Relaxed structures: MoSi2

In MoSi2, one Si atom in 18 was replaced by Br, Te or Au. All runs used one cell of 27 atoms, in which the atoms and the lattice relaxed.

MoSi2 (P6222), relaxed in r2SCAN+rVV10:
{"group": "P6_222", "cell": {"a": 4.576, "c": 6.57}, "sites": [["Mo", "3d", 0, 0.5, "1/6"], ["Si", "6j", 0.1639, 0.3278, 0.5]]}

Br substituting for Si in MoSi2 (P6222), 1 in 18, relaxed in r2SCAN:
27
Lattice="6.9019 4.0029 0.0111 6.9019 -4.0029 0.0111 -4.612 0 -6.6918" pbc="T T T"
Mo -2.291 0.01 -6.658
Si 4.608 1.321 -6.676
Si 4.64 -1.253 -6.647
Si 1.136 -0.701 -4.491
Si 3.475 0.672 -4.455
Mo 1.151 2.025 -4.489
Mo 3.471 -1.968 -4.363
Si 5.715 -0.637 -4.44
Si -1.119 0.652 -4.446
Mo 5.758 2.02 -4.435
Si 3.406 3.353 -4.45
Si 8.015 0.62 -4.276
Si 1.177 0.62 -2.393
Mo 5.721 -1.968 -2.306
Si 8.055 -0.701 -2.179
Si 3.477 -0.637 -2.23
Si 5.717 0.672 -2.214
Si 10.31 0.652 -2.224
Mo 3.434 2.02 -2.234
Mo 8.04 2.025 -2.181
Si 5.785 3.353 -2.22
Br 6.902 -2.782 0.011
Si 4.552 -1.253 -0.022
Mo 6.902 0.023 0.011
Mo 11.483 0.01 -0.012
Si 4.584 1.321 0.006
Si 6.902 2.543 0.011

Br substituting for Si in MoSi2 (P6222), 1 in 18, relaxed in PBEsol:
27
Lattice="6.8937 3.985 0.0008 6.8937 -3.985 0.0008 -4.5966 0 -6.6615" pbc="T T T"
Mo -2.274 0.008 -6.654
Si -0.01 1.31 -6.66
Si 4.655 -1.266 -6.636
Si 1.134 -0.693 -4.461
Mo 1.17 2.003 -4.474
Mo 3.464 -1.967 -4.353
Si 5.714 -0.637 -4.432
Si -1.114 0.65 -4.436
Si 3.474 0.669 -4.443
Mo 5.748 2.01 -4.431
Si 3.418 3.34 -4.446
Si 8.014 0.621 -4.301
Si 1.177 0.621 -2.359
Mo 5.726 -1.967 -2.307
Si 8.057 -0.693 -2.199
Si 3.477 -0.637 -2.228
Si 10.305 0.65 -2.224
Si 5.717 0.669 -2.217
Mo 3.443 2.01 -2.229
Mo 8.02 2.003 -2.186
Si 5.773 3.34 -2.214
Br 6.894 -2.693 0.001
Si 4.536 -1.266 -0.024
Mo 6.894 -0.009 0.001
Mo 11.465 0.008 -0.006
Si 9.201 1.31 0
Si 6.894 2.565 0.001

Br substituting for Si in MoSi2 (P6222), 1 in 18, relaxed in r2SCAN+rVV10:
27
Lattice="6.8879 3.9965 0.0096 6.8879 -3.9965 0.0096 -4.6012 0 -6.6813" pbc="T T T"
Si 4.6 1.319 -6.667
Si 4.63 -1.251 -6.64
Mo -2.288 0.01 -6.65
Si 1.136 -0.699 -4.486
Mo 1.148 2.022 -4.48
Mo 3.468 -1.965 -4.363
Si 5.704 -0.638 -4.434
Si -1.117 0.652 -4.44
Si 3.469 0.671 -4.449
Mo 5.746 2.017 -4.431
Si 3.401 3.348 -4.443
Si 8 0.619 -4.275
Si 1.175 0.619 -2.388
Mo 5.707 -1.965 -2.3
Si 8.039 -0.699 -2.176
Si 3.47 -0.638 -2.228
Si 5.706 0.671 -2.213
Si 10.291 0.652 -2.222
Mo 3.428 2.017 -2.231
Mo 8.027 2.022 -2.182
Si 5.774 3.348 -2.219
Br 6.888 -2.783 0.01
Si 4.545 -1.251 -0.022
Mo 6.888 0.028 0.01
Mo 11.463 0.01 -0.012
Si 4.575 1.319 0.005
Si 6.888 2.538 0.01

Te substituting for Si in MoSi2 (P6222), 1 in 18, relaxed in r2SCAN:
27
Lattice="6.9633 4.0161 -0.0052 6.9633 -4.0161 -0.0052 -4.6372 0 -6.6471" pbc="T T T"
Si 4.724 -1.268 -6.627
Mo 6.896 -0.015 -6.643
Si -0.004 1.319 -6.639
Si 1.124 -0.675 -4.452
Mo 3.51 -1.962 -4.373
Si 5.765 -0.641 -4.428
Si -1.119 0.664 -4.427
Si 3.517 0.676 -4.439
Mo 1.192 2.008 -4.443
Mo 5.804 2.025 -4.436
Si 3.476 3.355 -4.431
Si 8.056 0.601 -4.312
Mo 5.779 -1.962 -2.285
Si 1.233 0.601 -2.345
Si 8.165 -0.675 -2.205
Si 3.525 -0.641 -2.23
Si 5.772 0.676 -2.218
Si 10.408 0.664 -2.23
Mo 3.485 2.025 -2.222
Mo 8.097 2.008 -2.215
Si 5.813 3.355 -2.226
Te 6.963 -2.717 -0.005
Si 4.565 -1.268 -0.03
Mo 2.393 -0.015 -0.014
Mo 6.963 0.019 -0.005
Si 9.293 1.319 -0.019
Si 6.963 2.572 -0.005

Te substituting for Si in MoSi2 (P6222), 1 in 18, relaxed in PBEsol:
27
Lattice="6.9408 4.0059 -0.0068 6.9408 -4.0059 -0.0068 -4.6208 0 -6.635" pbc="T T T"
Si 4.707 -1.269 -6.618
Mo 6.882 -0.016 -6.635
Si -0.002 1.318 -6.63
Mo 3.501 -1.958 -4.367
Si 1.127 -0.677 -4.446
Si 5.752 -0.64 -4.422
Si -1.115 0.663 -4.42
Si 3.505 0.675 -4.432
Mo 1.187 2.004 -4.437
Mo 5.788 2.02 -4.43
Si 3.466 3.348 -4.426
Si 8.036 0.604 -4.31
Mo 5.76 -1.958 -2.282
Si 1.225 0.604 -2.339
Si 8.134 -0.677 -2.202
Si 3.509 -0.64 -2.226
Si 5.756 0.675 -2.217
Si 10.376 0.663 -2.228
Mo 3.473 2.02 -2.219
Mo 8.074 2.004 -2.212
Si 5.795 3.348 -2.223
Te 6.941 -2.708 -0.007
Si 4.554 -1.269 -0.03
Mo 2.379 -0.016 -0.013
Mo 6.941 0.017 -0.007
Si 9.263 1.318 -0.019
Si 6.941 2.567 -0.007

Te substituting for Si in MoSi2 (P6222), 1 in 18, relaxed in r2SCAN+rVV10:
27
Lattice="6.9491 4.0088 -0.0053 6.9491 -4.0088 -0.0053 -4.6277 0 -6.6395" pbc="T T T"
Si 4.714 -1.266 -6.62
Mo 6.886 -0.016 -6.636
Si -0.003 1.317 -6.632
Mo 3.503 -1.96 -4.369
Si 1.123 -0.674 -4.448
Si 5.755 -0.64 -4.423
Si -1.117 0.663 -4.423
Si 3.509 0.675 -4.434
Mo 1.189 2.005 -4.437
Mo 5.793 2.021 -4.431
Si 3.469 3.349 -4.426
Si 8.042 0.601 -4.308
Mo 5.768 -1.96 -2.281
Si 1.228 0.601 -2.342
Si 8.148 -0.674 -2.202
Si 3.516 -0.64 -2.227
Si 5.761 0.675 -2.216
Si 10.388 0.663 -2.227
Mo 3.477 2.021 -2.219
Mo 8.082 2.005 -2.213
Si 5.802 3.349 -2.224
Te 6.949 -2.711 -0.005
Si 4.556 -1.266 -0.03
Mo 2.385 -0.016 -0.014
Mo 6.949 0.019 -0.005
Si 9.274 1.317 -0.018
Si 6.949 2.568 -0.005

Au substituting for Si in MoSi2 (P6222), 1 in 18, relaxed in r2SCAN:
27
Lattice="6.981 4.0228 0.0316 6.981 -4.0228 0.0316 -4.6844 0 -6.5554" pbc="T T T"
Si 4.555 -1.348 -6.508
Mo -2.263 -0.055 -6.536
Si 4.628 1.32 -6.51
Si 1.135 -0.655 -4.355
Si 5.741 -0.635 -4.355
Si -1.128 0.628 -4.361
Si 3.446 3.37 -4.359
Si 8.139 0.641 -4.33
Si 3.495 0.67 -4.331
Mo 1.158 2.003 -4.343
Mo 5.808 2.014 -4.33
Mo 3.509 -1.985 -4.228
Mo 5.769 -1.985 -2.264
Si 1.139 0.641 -2.163
Si 5.782 0.67 -2.161
Mo 3.469 2.014 -2.162
Si 8.142 -0.655 -2.138
Si 3.537 -0.635 -2.137
Si 10.406 0.628 -2.131
Mo 8.119 2.003 -2.149
Si 5.831 3.37 -2.133
Au 6.981 -2.709 0.032
Si 4.723 -1.348 0.016
Mo 11.541 -0.055 0.044
Mo 6.981 0.094 0.032
Si 4.65 1.32 0.018
Si 6.981 2.745 0.032

Au substituting for Si in MoSi2 (P6222), 1 in 18, relaxed in PBEsol:
27
Lattice="6.9628 4.0126 0.0316 6.9628 -4.0126 0.0316 -4.6723 0 -6.5423" pbc="T T T"
Si 4.54 -1.348 -6.495
Mo -2.259 -0.054 -6.523
Si 4.615 1.318 -6.498
Si -1.129 0.631 -4.354
Si 1.135 -0.655 -4.345
Si 5.728 -0.637 -4.347
Si 8.118 0.642 -4.323
Si 3.484 0.669 -4.321
Mo 1.156 1.997 -4.336
Mo 5.792 2.009 -4.323
Si 3.441 3.361 -4.348
Mo 3.497 -1.981 -4.222
Mo 5.756 -1.981 -2.257
Si 1.135 0.642 -2.156
Si 5.77 0.669 -2.158
Mo 3.461 2.009 -2.156
Si 8.119 -0.655 -2.134
Si 3.525 -0.637 -2.132
Si 10.383 0.631 -2.125
Mo 8.097 1.997 -2.143
Si 5.813 3.361 -2.131
Au 6.963 -2.698 0.032
Si 4.713 -1.348 0.016
Mo 11.512 -0.054 0.044
Mo 6.963 0.093 0.032
Si 4.638 1.318 0.019
Si 6.963 2.743 0.032

Au substituting for Si in MoSi2 (P6222), 1 in 18, relaxed in r2SCAN+rVV10:
27
Lattice="6.9678 4.0155 0.0323 6.9678 -4.0155 0.0323 -4.6762 0 -6.548" pbc="T T T"
Si 4.546 -1.345 -6.5
Mo -2.26 -0.055 -6.528
Si 4.618 1.318 -6.503
Si -1.129 0.627 -4.356
Si 3.439 3.365 -4.353
Si 1.132 -0.654 -4.349
Si 5.731 -0.634 -4.348
Si 8.123 0.639 -4.324
Si 3.489 0.669 -4.325
Mo 1.155 2 -4.338
Mo 5.796 2.009 -4.324
Mo 3.5 -1.983 -4.223
Mo 5.76 -1.983 -2.26
Si 1.136 0.639 -2.16
Si 5.77 0.669 -2.158
Mo 3.463 2.009 -2.159
Si 8.127 -0.654 -2.134
Si 3.529 -0.634 -2.135
Si 10.388 0.627 -2.127
Mo 8.105 2 -2.145
Si 5.82 3.365 -2.131
Au 6.968 -2.702 0.032
Si 4.713 -1.345 0.016
Mo 11.519 -0.055 0.045
Mo 6.968 0.093 0.032
Si 4.641 1.318 0.019
Si 6.968 2.742 0.032
